Hexagonal VNiGa from first principles

The starting structure is a calculated one from the Alexandria database (agm003600299).

The geometry is from r2SCAN (our DFT code, 500 eV cutoff) under symmetry constraints. Values from the hybrid HSE06 (our DFT code), PBEsol (our DFT code) and the machine-learned potential PET-OMat-S follow a separate relaxation.

Computing times, on virtual CPUs of a shared AMD EPYC server
Method | k-points | One run
r2SCAN (our DFT code) | 10×10×7 | 19 s on 1 CPU
r2SCAN (GPAW) | 10×10×7 | not given
PBEsol (our DFT code) | 10×10×7 | 14 s on 1 CPU
rMS-RPBEl (VASP) | 10×10×7 | not given
r2SCAN+rVV10 (our DFT code) | 10×10×7 | 16 s on 1 CPU
HSE06 (our DFT code) | 8×8×6 | 31 s on 4 CPUs
PET-OMat-S | n/a | under 1 s on 1 CPU
One run is the wall time to compute the 6-atom cell from scratch, at fixed geometry with those k-points, plus any analysis of its bands, orbitals and charges, which differs between methods.

r2SCAN: This metal's shear constants change too much with the k-mesh or smearing to give. The properties listed below are for a state with no moment on Ni. HSE06 tends to make a metal's bands too wide and its moments too large, so a GGA is often nearer to measurement. The density of states is a broadened average over interpolated bands, and can be 20% or more from the value at the Fermi level itself.

{"space_group": "P63/mmc (No. 194)", "abc_angstrom": [4.118, 4.118, 5.107], "angles": [90, 90, 120], "sites": [["V", "2a", 0, 0, 0], ["Ni", "2c", 0.3333, 0.6667, 0.25], ["Ga", "2d", 0.6667, 0.3333, 0.25]]}

Property | r2SCAN | HSE06 | PBEsol | PET-OMat-S
Formation energy (eV/atom) | −0.293 | −0.287 | −0.316 | −0.293
Volume per atom (Å³) | 12.50 | 12.47 | 12.34 | 12.79
Bulk modulus (GPa) | 187 | 186 | 189 | 165
Density of states at E_F (states/eV per atom) | 0.95 | 0.65 | 0.97 | n/a
Shear modulus (GPa) | n/a | 64 | 81 | 72
Debye temperature from elasticity (K) | n/a | 409 | 457 | 434
Highest phonon at Γ (cm⁻¹) | n/a | 283 | 288 | 269

It has no band gap in r2SCAN, and the states at the Fermi level are mainly V d and Ni d. It has none in HSE06 either.

At 0 K, PBEsol finds no imaginary vibration at the zone centre.